Relaxed structures from a DFT study of O on C's site in C (Fd-3m)

They can include metastable forms and reference structures, such as a clean host or a free molecule. Learned potentials proposed many of the starting structures, and made any amorphous part.

A periodic cell (C127O, charge +2), relaxed in r2SCAN:
128
Lattice="7.1195 -7.1195 0 7.1195 0 7.1195 0 -7.1195 7.1195" pbc="T T T"
C 4.89 -3.999 1.342
C 3.122 -2.23 1.342
C 6.607 -5.717 1.405
C 1.396 -0.505 1.399
C 7.554 -8.457 2.228
C 5.781 -6.683 2.227
C 4.001 -4.894 2.224
C 2.225 -3.118 2.224
C 6.676 -7.562 3.122
C 4.889 -5.775 3.12
C 8.452 -5.787 3.122
C 3.117 -4.003 3.114
C 6.667 -3.997 3.121
C 1.345 -2.231 3.12
C 4.895 -2.225 3.113
C 3.123 -0.452 3.121
C 7.558 -10.234 4.004
C 5.781 -8.456 4.005
C 9.344 -8.454 4.007
C 4.004 -6.679 4.003
C 7.563 -6.675 4.009
C 2.226 -4.893 3.999
C 5.784 -4.894 4.007
C 4.005 -3.114 4.003
C 6.675 -9.343 4.896
C 4.896 -7.564 4.895
C 8.455 -7.565 4.897
C 3.124 -5.774 4.885
C 6.675 -5.784 4.897
C 10.233 -5.785 4.895
C 1.346 -3.997 4.886
C 4.896 -4.004 4.892
C 8.454 -4.005 4.896
C 3.116 -2.225 4.892
C 6.665 -2.232 4.886
C 4.888 -0.455 4.886
C 7.556 -12.012 5.782
C 5.781 -10.234 5.782
C 9.345 -10.229 5.782
C 4.003 -8.455 5.783
C 7.563 -8.453 5.784
C 11.119 -8.454 5.783
C 2.228 -6.68 5.78
C 5.784 -6.675 5.785
C 9.342 -6.674 5.785
C 4.008 -4.893 5.782
C 7.563 -4.895 5.785
C 5.783 -3.119 5.783
C 1.41 -5.71 6.601
C 6.593 -0.524 6.596
C 6.678 -11.118 6.676
C 4.896 -9.343 6.674
C 8.455 -9.341 6.673
C 3.121 -7.561 6.677
C 6.676 -7.564 6.674
C 10.232 -7.564 6.673
C 4.898 -5.784 6.673
C 8.454 -5.785 6.675
C 12.008 -5.787 6.676
C 3.125 -3.995 6.664
C 6.675 -4.007 6.674
C 10.233 -4.005 6.675
C 4.887 -2.232 6.663
C 8.451 -2.23 6.678
O 7.586 -13.794 7.582
C 5.782 -12.013 7.556
C 9.349 -12.008 7.569
C 4.004 -10.234 7.559
C 7.563 -10.229 7.563
C 11.123 -10.233 7.568
C 2.226 -8.456 7.557
C 5.784 -8.453 7.563
C 9.342 -8.453 7.564
C 12.898 -8.457 7.57
C 4.008 -6.674 7.564
C 7.563 -6.674 7.564
C 11.118 -6.674 7.564
C 5.784 -4.895 7.564
C 9.342 -4.895 7.563
C 7.563 -3.119 7.564
C 8.452 -11.118 8.45
C 6.675 -9.341 8.453
C 10.233 -9.343 8.453
C 4.898 -7.564 8.454
C 8.454 -7.563 8.453
C 12.007 -7.562 8.451
C 3.121 -5.786 8.451
C 6.676 -5.784 8.453
C 10.232 -5.783 8.454
C 4.896 -4.005 8.453
C 8.455 -4.007 8.454
C 6.677 -2.231 8.451
C 9.347 -13.785 9.349
C 7.569 -12.009 9.349
C 11.123 -12.012 9.345
C 5.783 -10.231 9.343
C 9.344 -10.233 9.345
C 12.9 -10.235 9.345
C 4.007 -8.454 9.344
C 7.563 -8.453 9.342
C 11.121 -8.456 9.345
C 5.784 -6.673 9.342
C 9.342 -6.674 9.342
C 7.563 -4.895 9.343
C 10.234 -11.124 10.234
C 8.454 -9.343 10.232
C 12.013 -9.344 10.234
C 6.675 -7.564 10.23
C 10.233 -7.563 10.232
C 4.896 -5.784 10.232
C 8.455 -5.783 10.231
C 6.675 -4.006 10.232
C 11.124 -13.788 11.123
C 9.344 -12.012 11.125
C 12.901 -12.013 11.123
C 7.567 -10.234 11.123
C 11.122 -10.234 11.124
C 5.783 -8.455 11.119
C 9.344 -8.455 11.123
C 7.563 -6.674 11.118
C 12.014 -11.124 12.013
C 10.234 -9.344 12.014
C 8.451 -7.56 12.007
C 6.678 -5.787 12.007
C 12.901 -13.786 12.901
C 11.121 -12.012 12.902
C 9.343 -10.234 12.902
C 7.568 -8.457 12.9

A periodic cell (C127O), relaxed in r2SCAN:
128
Lattice="7.1195 -7.1195 0 7.1195 0 7.1195 0 -7.1195 7.1195" pbc="T T T"
C 4.868 -3.986 1.337
C 3.119 -2.225 1.335
C 1.431 -0.464 1.357
C 6.523 -5.626 1.491
C 7.559 -8.428 2.203
C 5.766 -6.651 2.233
C 3.987 -4.888 2.231
C 2.217 -3.109 2.223
C 6.672 -7.546 3.104
C 4.869 -5.781 3.133
C 8.448 -5.779 3.114
C 3.103 -3.999 3.119
C 6.667 -3.985 3.134
C 1.333 -2.215 3.111
C 4.888 -2.22 3.116
C 3.117 -0.439 3.121
C 7.555 -10.231 4.007
C 5.784 -8.447 3.999
C 9.337 -8.448 4.005
C 3.993 -6.672 4.011
C 7.559 -6.667 4.003
C 2.218 -4.895 4.009
C 5.773 -4.889 4.012
C 3.995 -3.111 4.007
C 6.671 -9.341 4.896
C 4.896 -7.56 4.894
C 8.448 -7.559 4.895
C 3.118 -5.784 4.893
C 6.671 -5.778 4.896
C 10.228 -5.78 4.897
C 1.333 -4.008 4.903
C 4.888 -4.002 4.899
C 8.45 -4 4.896
C 3.104 -2.223 4.896
C 6.668 -2.238 4.879
C 4.868 -0.44 4.881
C 7.559 -12.034 5.811
C 5.785 -10.238 5.79
C 9.337 -10.233 5.79
C 4.011 -8.455 5.782
C 7.559 -8.451 5.786
C 11.107 -8.453 5.784
C 2.244 -6.676 5.778
C 5.783 -6.67 5.785
C 9.336 -6.67 5.787
C 4.002 -4.891 5.787
C 7.559 -4.889 5.786
C 5.775 -3.115 5.786
C 6.526 -0.594 6.524
C 6.672 -11.133 6.692
C 4.896 -9.344 6.677
C 8.449 -9.342 6.678
C 3.132 -7.566 6.672
C 6.672 -7.561 6.676
C 10.226 -7.56 6.677
C 1.431 -5.761 6.656
C 4.897 -5.78 6.676
C 8.449 -5.779 6.676
C 12.011 -5.784 6.682
C 3.118 -3.998 6.679
C 6.671 -4 6.675
C 10.229 -4.001 6.676
C 4.868 -2.237 6.677
C 8.449 -2.217 6.674
C 12.886 -8.456 7.547
O 7.81 -13.795 7.563
C 5.765 -12.004 7.587
C 9.362 -12.003 7.571
C 3.994 -10.227 7.566
C 7.56 -10.234 7.571
C 11.113 -10.235 7.568
C 2.245 -8.46 7.562
C 5.783 -8.453 7.567
C 9.336 -8.451 7.568
C 4.012 -6.671 7.567
C 7.56 -6.671 7.566
C 11.117 -6.671 7.568
C 5.783 -4.89 7.567
C 9.337 -4.89 7.566
C 7.56 -3.107 7.563
C 6.672 -2.209 8.442
C 8.448 -11.124 8.459
C 6.671 -9.342 8.459
C 10.228 -9.341 8.458
C 4.897 -7.562 8.457
C 8.449 -7.561 8.459
C 12.012 -7.558 8.453
C 3.131 -5.775 8.461
C 6.673 -5.78 8.457
C 10.226 -5.78 8.456
C 4.896 -3.998 8.456
C 8.448 -3.999 8.455
C 5.773 -10.226 9.348
C 9.338 -10.231 9.348
C 12.904 -10.223 9.343
C 4.002 -8.45 9.347
C 7.559 -8.452 9.347
C 11.12 -8.449 9.345
C 5.783 -6.671 9.348
C 9.338 -6.671 9.347
C 7.559 -4.89 9.348
C 9.363 -13.785 9.354
C 7.541 -12 9.357
C 11.13 -12.006 9.351
C 10.233 -11.12 10.237
C 8.45 -9.341 10.238
C 12.013 -9.339 10.234
C 6.671 -7.563 10.237
C 10.228 -7.562 10.237
C 4.897 -5.781 10.24
C 8.448 -5.783 10.238
C 6.671 -4.001 10.237
C 11.113 -13.788 11.122
C 9.338 -12.009 11.125
C 12.904 -12.014 11.134
C 7.555 -10.231 11.126
C 11.121 -10.23 11.126
C 5.774 -8.452 11.122
C 9.339 -8.452 11.128
C 7.56 -6.675 11.13
C 12.013 -11.122 12.018
C 10.233 -9.343 12.016
C 8.449 -7.564 12.02
C 6.672 -5.796 12.029
C 12.885 -13.809 12.901
C 11.12 -12.012 12.908
C 9.338 -10.23 12.906
C 7.542 -8.462 12.895

A periodic cell (C127O, atomic moments summing to 1.3 μB), relaxed in r2SCAN:
128
Lattice="7.1195 -7.1195 0 7.1195 0 7.1195 0 -7.1195 7.1195" pbc="T T T"
C 4.868 -3.984 1.337
C 3.12 -2.225 1.335
C 1.429 -0.443 1.338
C 6.508 -5.631 1.486
C 7.559 -8.421 2.197
C 5.759 -6.657 2.235
C 3.986 -4.887 2.231
C 2.218 -3.108 2.225
C 6.672 -7.547 3.105
C 4.868 -5.781 3.134
C 8.447 -5.781 3.112
C 3.103 -3.998 3.12
C 6.669 -3.986 3.132
C 1.332 -2.211 3.107
C 4.889 -2.22 3.116
C 3.12 -0.439 3.121
C 7.557 -10.231 4.007
C 5.785 -8.448 3.999
C 9.337 -8.448 4.003
C 3.994 -6.671 4.011
C 7.559 -6.668 4.003
C 2.218 -4.894 4.011
C 5.774 -4.89 4.012
C 3.996 -3.111 4.007
C 6.672 -9.342 4.896
C 4.897 -7.561 4.893
C 8.448 -7.56 4.894
C 3.12 -5.783 4.893
C 6.671 -5.779 4.896
C 10.227 -5.781 4.895
C 1.332 -4.012 4.908
C 4.889 -4.003 4.898
C 8.449 -4 4.896
C 3.103 -2.224 4.894
C 6.669 -2.236 4.882
C 4.868 -0.441 4.88
C 7.559 -12.041 5.817
C 5.785 -10.238 5.789
C 9.337 -10.234 5.789
C 4.012 -8.455 5.782
C 7.56 -8.452 5.785
C 11.105 -8.455 5.783
C 2.25 -6.676 5.775
C 5.784 -6.671 5.784
C 9.335 -6.67 5.785
C 4.004 -4.892 5.787
C 7.559 -4.89 5.786
C 5.774 -3.116 5.785
C 6.508 -0.591 6.528
C 6.672 -11.132 6.691
C 4.897 -9.344 6.676
C 8.448 -9.343 6.677
C 3.135 -7.566 6.671
C 6.673 -7.562 6.676
C 10.224 -7.562 6.675
C 1.429 -5.78 6.676
C 4.899 -5.78 6.676
C 8.449 -5.78 6.676
C 12.004 -5.786 6.682
C 3.12 -3.997 6.679
C 6.671 -4 6.675
C 10.227 -3.999 6.676
C 4.868 -2.238 6.677
C 8.447 -2.216 6.677
O 7.873 -13.791 7.567
C 5.758 -12.002 7.58
C 9.369 -11.998 7.572
C 3.994 -10.226 7.566
C 7.559 -10.235 7.569
C 11.114 -10.235 7.567
C 2.25 -8.463 7.561
C 5.784 -8.453 7.566
C 9.335 -8.452 7.567
C 12.877 -8.46 7.553
C 4.015 -6.671 7.567
C 7.559 -6.671 7.567
C 11.112 -6.671 7.567
C 5.784 -4.889 7.567
C 9.335 -4.89 7.566
C 7.559 -3.107 7.564
C 6.672 -2.21 8.443
C 8.447 -11.125 8.457
C 6.671 -9.342 8.458
C 10.227 -9.342 8.457
C 4.899 -7.562 8.457
C 8.449 -7.562 8.458
C 12.005 -7.556 8.451
C 3.135 -5.775 8.462
C 6.673 -5.78 8.457
C 10.224 -5.78 8.458
C 4.897 -3.997 8.457
C 8.448 -3.998 8.456
C 5.774 -10.226 9.348
C 9.337 -10.233 9.348
C 12.904 -10.223 9.344
C 4.004 -8.45 9.346
C 7.559 -8.452 9.348
C 11.117 -8.449 9.345
C 5.784 -6.67 9.349
C 9.336 -6.671 9.348
C 7.559 -4.89 9.348
C 9.369 -13.785 9.359
C 7.54 -11.997 9.36
C 11.132 -12.006 9.351
C 10.233 -11.12 10.237
C 8.449 -9.342 10.238
C 12.012 -9.338 10.234
C 6.671 -7.562 10.238
C 10.227 -7.561 10.238
C 4.897 -5.78 10.24
C 8.448 -5.782 10.239
C 6.672 -4 10.238
C 11.114 -13.79 11.122
C 9.337 -12.009 11.124
C 12.904 -12.013 11.134
C 7.555 -10.23 11.127
C 11.122 -10.231 11.126
C 5.774 -8.452 11.122
C 9.337 -8.452 11.129
C 7.559 -6.673 11.131
C 12.012 -11.123 12.019
C 10.233 -9.341 12.016
C 8.447 -7.561 12.021
C 6.672 -5.795 12.028
C 12.878 -13.804 12.898
C 11.117 -12.012 12.908
C 9.337 -10.228 12.905
C 7.54 -8.464 12.893

A periodic cell (C127O, charge -2), relaxed in r2SCAN:
128
Lattice="7.1195 -7.1195 0 7.1195 0 7.1195 0 -7.1195 7.1195" pbc="T T T"
C 6.688 -5.645 1.328
C 4.893 -3.989 1.333
C 3.138 -2.25 1.328
C 1.496 -0.619 1.484
C 7.607 -8.471 2.226
C 5.828 -6.669 2.189
C 4.011 -4.893 2.227
C 2.231 -3.126 2.23
C 6.699 -7.563 3.095
C 4.914 -5.783 3.103
C 8.46 -5.787 3.103
C 3.12 -4.01 3.122
C 6.687 -3.991 3.122
C 1.328 -2.248 3.136
C 4.901 -2.22 3.118
C 3.13 -0.435 3.129
C 7.568 -10.242 4.016
C 9.346 -8.456 4.008
C 5.794 -8.443 3.995
C 4.007 -6.675 4.009
C 7.569 -6.672 3.996
C 2.224 -4.895 4.015
C 5.791 -4.894 4.003
C 4.008 -3.115 4.01
C 6.679 -9.336 4.891
C 4.897 -7.563 4.897
C 8.461 -7.561 4.895
C 3.103 -5.786 4.916
C 6.681 -5.785 4.893
C 10.245 -5.787 4.896
C 1.333 -3.993 4.896
C 4.898 -4.012 4.897
C 8.461 -4.008 4.894
C 6.69 -2.252 4.878
C 3.118 -2.22 4.9
C 4.89 -0.433 4.891
C 7.566 -11.972 5.771
C 5.781 -10.213 5.783
C 9.347 -10.226 5.788
C 11.126 -8.458 5.791
C 3.997 -8.445 5.794
C 7.567 -8.446 5.784
C 2.184 -6.677 5.833
C 5.786 -6.672 5.785
C 9.35 -6.674 5.786
C 4.002 -4.896 5.793
C 7.568 -4.896 5.786
C 5.784 -3.127 5.786
C 6.532 -0.631 6.523
C 6.67 -11.089 6.67
C 4.892 -9.336 6.679
C 8.46 -9.332 6.677
C 3.099 -7.567 6.698
C 6.677 -7.561 6.677
C 10.243 -7.562 6.677
C 4.894 -5.788 6.68
C 8.462 -5.785 6.676
C 12.036 -5.786 6.68
C 1.329 -5.659 6.691
C 3.12 -3.997 6.684
C 6.678 -4.011 6.676
C 10.243 -4.007 6.677
C 4.878 -2.25 6.691
C 8.455 -2.223 6.683
O 7.531 -13.357 7.55
C 12.909 -8.475 7.534
C 5.769 -11.967 7.566
C 9.359 -11.978 7.574
C 4.015 -10.243 7.572
C 7.566 -10.211 7.569
C 11.116 -10.244 7.566
C 2.227 -8.471 7.605
C 5.783 -8.447 7.57
C 9.351 -8.446 7.567
C 3.997 -6.675 7.571
C 7.568 -6.672 7.568
C 11.139 -6.672 7.567
C 5.786 -4.897 7.568
C 9.35 -4.896 7.568
C 7.568 -3.115 7.566
C 12.044 -7.562 8.439
C 8.467 -11.09 8.467
C 6.678 -9.332 8.46
C 10.246 -9.335 8.457
C 4.895 -7.562 8.46
C 8.461 -7.56 8.46
C 3.106 -5.788 8.46
C 6.676 -5.786 8.46
C 10.245 -5.786 8.457
C 4.896 -4.008 8.459
C 8.46 -4.011 8.458
C 6.687 -2.223 8.451
C 9.347 -13.84 9.346
C 11.122 -12.017 9.347
C 5.786 -10.226 9.349
C 12.913 -10.233 9.341
C 4.008 -8.459 9.348
C 11.14 -8.444 9.343
C 7.567 -4.897 9.35
C 7.572 -11.973 9.361
C 9.354 -10.214 9.353
C 7.568 -8.446 9.354
C 5.785 -6.675 9.351
C 9.35 -6.672 9.35
C 10.239 -11.12 10.24
C 8.46 -9.338 10.243
C 12.024 -9.341 10.232
C 6.678 -7.564 10.242
C 10.24 -7.564 10.24
C 4.895 -5.787 10.242
C 8.457 -5.787 10.244
C 6.678 -4.007 10.241
C 11.128 -13.801 11.13
C 9.348 -12.019 11.123
C 12.907 -12.018 11.132
C 7.564 -10.243 11.118
C 11.127 -10.229 11.128
C 5.788 -8.458 11.129
C 9.341 -8.446 11.139
C 7.565 -6.675 11.14
C 12.018 -11.121 12.018
C 10.235 -9.343 12.022
C 8.44 -7.568 12.042
C 6.68 -5.787 12.032
C 12.909 -13.838 12.908
C 11.133 -12.018 12.91
C 9.341 -10.234 12.913
C 7.534 -8.474 12.908

A periodic cell (C127O, charge -1, atomic moments summing to 0.7 μB), relaxed in r2SCAN:
128
Lattice="7.1195 -7.1195 0 7.1195 0 7.1195 0 -7.1195 7.1195" pbc="T T T"
C 4.865 -3.985 1.331
C 3.121 -2.226 1.334
C 1.451 -0.439 1.334
C 6.498 -5.63 1.486
C 7.559 -8.413 2.188
C 5.756 -6.648 2.231
C 3.984 -4.887 2.231
C 2.216 -3.106 2.224
C 6.669 -7.545 3.098
C 4.865 -5.787 3.132
C 8.448 -5.781 3.106
C 3.101 -3.999 3.12
C 6.672 -3.989 3.129
C 1.329 -2.207 3.103
C 4.891 -2.22 3.116
C 3.122 -0.438 3.122
C 7.556 -10.231 4.007
C 5.785 -8.446 3.997
C 9.336 -8.448 4.002
C 3.991 -6.67 4.012
C 7.558 -6.667 3.997
C 2.217 -4.894 4.012
C 5.773 -4.891 4.008
C 3.996 -3.111 4.007
C 6.67 -9.342 4.895
C 4.896 -7.561 4.891
C 8.446 -7.559 4.891
C 3.121 -5.785 4.893
C 6.671 -5.778 4.893
C 10.225 -5.78 4.894
C 1.329 -4.015 4.911
C 4.891 -4.002 4.898
C 8.447 -3.998 4.894
C 3.102 -2.224 4.895
C 6.672 -2.233 4.885
C 4.865 -0.435 4.882
C 7.559 -12.048 5.825
C 5.785 -10.24 5.791
C 9.336 -10.236 5.79
C 4.014 -8.456 5.782
C 7.559 -8.453 5.785
C 11.104 -8.454 5.783
C 2.257 -6.675 5.773
C 5.784 -6.671 5.783
C 9.334 -6.671 5.785
C 4.005 -4.891 5.786
C 7.558 -4.889 5.785
C 5.773 -3.113 5.787
C 6.498 -0.592 6.528
C 6.669 -11.139 6.693
C 4.896 -9.346 6.676
C 8.446 -9.346 6.678
C 3.139 -7.568 6.67
C 6.672 -7.562 6.675
C 10.223 -7.561 6.676
C 1.451 -5.783 6.681
C 4.9 -5.78 6.675
C 8.448 -5.779 6.675
C 12.006 -5.783 6.68
C 3.121 -3.997 6.68
C 6.671 -3.997 6.675
C 10.225 -3.998 6.675
C 4.865 -2.237 6.683
C 8.448 -2.21 6.676
C 12.875 -8.456 7.544
O 7.928 -13.79 7.567
C 5.756 -12.006 7.589
C 9.376 -11.996 7.571
C 3.991 -10.225 7.568
C 7.558 -10.24 7.57
C 11.11 -10.235 7.566
C 2.257 -8.465 7.563
C 5.784 -8.455 7.567
C 9.334 -8.452 7.567
C 4.018 -6.671 7.567
C 7.559 -6.671 7.567
C 11.114 -6.671 7.567
C 5.785 -4.887 7.567
C 9.334 -4.889 7.566
C 7.558 -3.101 7.563
C 6.668 -2.203 8.441
C 8.448 -11.132 8.457
C 6.671 -9.345 8.459
C 10.225 -9.344 8.458
C 4.9 -7.562 8.458
C 8.448 -7.562 8.459
C 12.006 -7.558 8.454
C 3.139 -5.774 8.464
C 6.672 -5.78 8.458
C 10.223 -5.78 8.457
C 4.896 -3.996 8.457
C 8.446 -3.996 8.455
C 7.53 -12.007 9.35
C 5.773 -10.229 9.347
C 9.334 -10.234 9.347
C 12.904 -10.221 9.342
C 4.005 -8.451 9.347
C 7.558 -8.453 9.349
C 11.115 -8.448 9.344
C 9.335 -6.671 9.349
C 7.559 -4.889 9.349
C 9.377 -13.787 9.36
C 11.134 -12.005 9.352
C 5.784 -6.671 9.351
C 10.232 -11.12 10.237
C 8.447 -9.344 10.24
C 12.011 -9.337 10.232
C 6.671 -7.563 10.241
C 10.225 -7.563 10.24
C 4.896 -5.781 10.242
C 8.446 -5.783 10.242
C 6.67 -3.999 10.239
C 11.111 -13.791 11.122
C 9.334 -12.01 11.123
C 12.904 -12.015 11.136
C 7.55 -10.23 11.127
C 11.122 -10.231 11.126
C 5.773 -8.451 11.125
C 9.334 -8.452 11.131
C 7.558 -6.674 11.137
C 12.012 -11.124 12.021
C 10.233 -9.342 12.015
C 8.448 -7.561 12.028
C 6.669 -5.797 12.036
C 12.876 -13.813 12.902
C 11.115 -12.013 12.909
C 9.334 -10.227 12.905
C 7.53 -8.454 12.903

A periodic cell (C127O, charge +1, atomic moments summing to 0.7 μB), relaxed in r2SCAN:
128
Lattice="7.1195 -7.1195 0 7.1195 0 7.1195 0 -7.1195 7.1195" pbc="T T T"
C 4.896 -4.008 1.337
C 3.114 -2.225 1.337
C 6.665 -5.719 1.4
C 1.398 -0.456 1.4
C 7.554 -8.444 2.216
C 5.795 -6.683 2.216
C 4.002 -4.896 2.222
C 2.221 -3.115 2.221
C 6.679 -7.561 3.117
C 4.897 -5.781 3.111
C 8.46 -5.781 3.129
C 3.113 -4.006 3.112
C 6.672 -3.999 3.12
C 1.339 -2.225 3.113
C 4.891 -2.228 3.108
C 3.123 -0.447 3.121
C 7.557 -10.234 4.003
C 5.782 -8.454 4.003
C 9.342 -8.455 4.004
C 4.004 -6.678 4.003
C 7.565 -6.673 4.011
C 2.221 -4.897 4.002
C 5.782 -4.896 4.005
C 4.001 -3.118 4
C 6.674 -9.343 4.894
C 4.895 -7.564 4.895
C 8.456 -7.565 4.897
C 3.114 -5.781 4.893
C 6.675 -5.783 4.896
C 10.235 -5.785 4.897
C 1.339 -4.005 4.893
C 4.891 -4.01 4.891
C 8.454 -4.003 4.896
C 6.669 -2.251 4.867
C 3.11 -2.228 4.89
C 4.869 -0.449 4.868
C 7.554 -12.021 5.793
C 5.783 -10.234 5.784
C 9.342 -10.233 5.783
C 4.002 -8.454 5.784
C 7.562 -8.453 5.784
C 11.113 -8.461 5.777
C 2.215 -6.681 5.795
C 5.784 -6.675 5.784
C 9.343 -6.674 5.785
C 4.004 -4.896 5.784
C 7.563 -4.894 5.785
C 5.777 -3.125 5.777
C 6.508 -0.614 6.504
C 6.679 -11.121 6.677
C 4.895 -9.344 6.674
C 8.456 -9.341 6.672
C 3.115 -7.56 6.677
C 6.675 -7.563 6.674
C 10.232 -7.567 6.671
C 4.898 -5.784 6.674
C 8.455 -5.784 6.674
C 12.018 -5.798 6.672
C 1.398 -5.718 6.661
C 3.122 -3.997 6.671
C 6.673 -4.006 6.671
C 10.234 -4.005 6.674
C 4.87 -2.25 6.669
C 8.442 -2.221 6.671
C 12.883 -8.475 7.542
C 5.796 -12.022 7.555
C 9.366 -11.991 7.572
C 4.004 -10.235 7.56
C 7.565 -10.227 7.565
C 11.116 -10.241 7.564
C 5.784 -8.454 7.563
C 9.343 -8.453 7.564
C 2.215 -8.443 7.557
C 4.008 -6.673 7.564
C 7.563 -6.673 7.564
C 11.123 -6.677 7.561
C 5.785 -4.894 7.564
C 9.343 -4.895 7.564
C 7.561 -3.114 7.561
O 7.708 -13.649 7.706
C 12.018 -7.567 8.439
C 6.672 -2.222 8.44
C 8.46 -11.108 8.457
C 6.675 -9.342 8.454
C 10.236 -9.341 8.453
C 4.898 -7.564 8.453
C 8.455 -7.563 8.453
C 3.13 -5.78 8.458
C 6.675 -5.785 8.453
C 10.234 -5.786 8.452
C 4.897 -4.004 8.453
C 8.453 -4.005 8.451
C 11.129 -12.009 9.349
C 5.782 -10.233 9.342
C 9.348 -10.226 9.348
C 12.904 -10.231 9.342
C 4.004 -8.454 9.341
C 7.564 -8.452 9.343
C 11.126 -8.452 9.342
C 5.784 -6.675 9.343
C 9.342 -6.674 9.343
C 7.562 -4.894 9.342
C 9.366 -13.785 9.367
C 7.574 -11.991 9.366
C 10.238 -11.12 10.237
C 8.454 -9.341 10.235
C 12.015 -9.342 10.232
C 6.673 -7.567 10.231
C 10.234 -7.563 10.233
C 4.898 -5.784 10.234
C 8.452 -5.786 10.232
C 6.674 -4.006 10.232
C 11.116 -13.792 11.117
C 9.348 -12.009 11.131
C 12.904 -12.014 11.127
C 7.563 -10.242 11.115
C 11.124 -10.231 11.126
C 5.777 -8.46 11.112
C 9.341 -8.451 11.126
C 7.561 -6.677 11.123
C 12.015 -11.124 12.015
C 10.232 -9.342 12.015
C 8.442 -7.567 12.017
C 6.672 -5.798 12.015
C 12.882 -13.814 12.882
C 11.126 -12.015 12.906
C 9.341 -10.231 12.905
C 7.542 -8.476 12.881

A periodic cell (C127O, charge +1, atomic moments summing to 0.7 μB), relaxed in r2SCAN:
128
Lattice="7.1195 -7.1195 0 7.1195 0 7.1195 0 -7.1195 7.1195" pbc="T T T"
C 4.873 -3.986 1.344
C 3.117 -2.225 1.338
C 1.407 -0.466 1.36
C 6.544 -5.641 1.478
C 7.555 -8.435 2.211
C 5.771 -6.663 2.235
C 3.99 -4.888 2.23
C 2.218 -3.111 2.225
C 6.674 -7.551 3.114
C 4.873 -5.774 3.132
C 8.448 -5.78 3.12
C 3.106 -3.999 3.119
C 6.663 -3.984 3.135
C 1.335 -2.217 3.114
C 4.886 -2.219 3.116
C 3.116 -0.443 3.121
C 7.556 -10.231 4.007
C 5.782 -8.45 4.003
C 9.338 -8.449 4.007
C 3.997 -6.674 4.01
C 7.56 -6.669 4.008
C 2.218 -4.893 4.007
C 5.775 -4.889 4.014
C 3.996 -3.111 4.007
C 6.673 -9.34 4.897
C 4.896 -7.561 4.896
C 8.45 -7.56 4.897
C 3.117 -5.78 4.893
C 6.671 -5.78 4.899
C 10.23 -5.781 4.898
C 1.335 -4.005 4.901
C 4.886 -4.002 4.899
C 8.451 -4.002 4.898
C 3.106 -2.223 4.895
C 6.663 -2.237 4.88
C 4.874 -0.449 4.883
C 7.555 -12.027 5.803
C 5.782 -10.235 5.787
C 9.337 -10.231 5.789
C 4.007 -8.454 5.783
C 7.56 -8.451 5.787
C 11.11 -8.453 5.784
C 2.236 -6.679 5.779
C 5.782 -6.671 5.786
C 9.338 -6.67 5.787
C 4.002 -4.893 5.788
C 7.56 -4.891 5.787
C 5.776 -3.118 5.785
C 6.55 -0.577 6.541
C 6.674 -11.124 6.687
C 4.896 -9.342 6.677
C 8.45 -9.34 6.677
C 3.126 -7.564 6.674
C 6.673 -7.561 6.677
C 10.227 -7.561 6.676
C 1.407 -5.759 6.652
C 4.896 -5.781 6.677
C 8.45 -5.781 6.677
C 12.01 -5.787 6.683
C 3.116 -3.997 6.676
C 6.671 -4.003 6.676
C 10.231 -4.002 6.677
C 4.875 -2.235 6.67
C 8.449 -2.225 6.676
O 7.736 -13.797 7.561
C 5.771 -12.003 7.575
C 9.355 -12.004 7.574
C 3.997 -10.227 7.564
C 7.56 -10.229 7.569
C 11.117 -10.233 7.57
C 2.237 -8.458 7.559
C 5.782 -8.451 7.566
C 9.338 -8.451 7.567
C 12.892 -8.457 7.56
C 4.009 -6.671 7.567
C 7.56 -6.671 7.567
C 11.115 -6.671 7.567
C 5.782 -4.891 7.567
C 9.338 -4.891 7.566
C 7.56 -3.113 7.565
C 6.674 -2.218 8.447
C 8.448 -11.118 8.458
C 6.671 -9.339 8.457
C 10.231 -9.34 8.456
C 4.896 -7.561 8.457
C 8.45 -7.561 8.457
C 12.01 -7.554 8.45
C 3.126 -5.779 8.459
C 6.673 -5.781 8.457
C 10.227 -5.78 8.457
C 4.896 -4 8.457
C 8.45 -4.002 8.456
C 11.126 -12.007 9.35
C 5.776 -10.223 9.349
C 9.341 -10.23 9.348
C 12.901 -10.227 9.346
C 7.56 -8.451 9.346
C 4.002 -8.449 9.345
C 11.122 -8.449 9.345
C 5.782 -6.67 9.347
C 9.338 -6.672 9.346
C 7.56 -4.891 9.347
C 9.355 -13.783 9.353
C 7.553 -11.994 9.363
C 10.233 -11.12 10.237
C 8.451 -9.34 10.235
C 12.013 -9.339 10.235
C 6.671 -7.562 10.235
C 10.231 -7.561 10.235
C 4.896 -5.781 10.237
C 8.45 -5.782 10.236
C 6.673 -4.001 10.236
C 11.117 -13.787 11.123
C 9.341 -12.009 11.127
C 12.901 -12.011 11.13
C 7.561 -10.23 11.127
C 11.121 -10.231 11.126
C 5.776 -8.453 11.12
C 9.341 -8.453 11.125
C 7.56 -6.673 11.125
C 12.013 -11.122 12.018
C 10.234 -9.342 12.015
C 8.449 -7.562 12.012
C 6.674 -5.79 12.019
C 12.892 -13.797 12.9
C 11.121 -12.012 12.908
C 9.341 -10.232 12.904
C 7.554 -8.467 12.89
